Orthorhombic W4Ru2CoRh from first principles

This crystal was derived from W2RuRh (Pmm2; itself made from MoRu by substitution) by making a 1 + 1 superlattice of Rh and Co (001) planes ({10-10} on the underlying hexagonal axes).

r2SCAN: meta-GGA DFT (VASP), gave the structure
PBEsol: plane-wave DFT (VASP), relaxed for itself
PET-OMat-S: machine-learned potential, relaxed for itself

Computing times, on virtual CPUs of a shared Intel Xeon server
Method | k-points | One run
r2SCAN (VASP) | 13×8×4 | not given
r2SCAN (GPAW) | 13×8×4 | 7.7 min on 8 CPUs
PBEsol (VASP) | 13×8×4 | not given
rSCAN (VASP) | 13×8×4 | not given
PET-OMat-S | n/a | under 1 s on 1 CPU
One run is the wall time to compute the 8-atom cell from scratch, at fixed geometry with those k-points, plus any analysis of its bands, orbitals and charges, which differs between methods.

The properties listed below are for a state with no moment on Co. The density of states is a broadened average over interpolated bands, and can be 20% or more from the value at the Fermi level itself.

The crystal is orthorhombic (Pmm2). Its primitive cell in fractional coordinates:
a, b, c = 2.769, 4.403, 9.457 Å; α, β, γ = 90°, 90°, 90°
Ru 0.5 0.5 0.0896
Ru 0.5 0.5 0.5762
Co 0 0.5 0.335
Rh 0 0.5 0.8344
W 0.5 0 0.4132
W 0.5 0 0.9185
W 0 0 0.169
W 0 0 0.6643

At 0 K, PET-OMat-S finds no imaginary vibration in a supercell of 64 atoms. In r2SCAN it is unstable against its elements.

Method | Formation energy (eV/atom) | Volume per atom (Å³) | Bulk modulus (GPa) | Density of states within 0.4 eV of E_F (states/eV per atom)
r2SCAN | 0.161 | 14.41 | n/a | 0.86
PBEsol | 0.082 | 14.20 | n/a | 0.89
PET-OMat-S | 0.095 | 14.69 | 265 | n/a

It has no band gap in r2SCAN, and the states at the Fermi level are mainly W d, Ru d and Co d.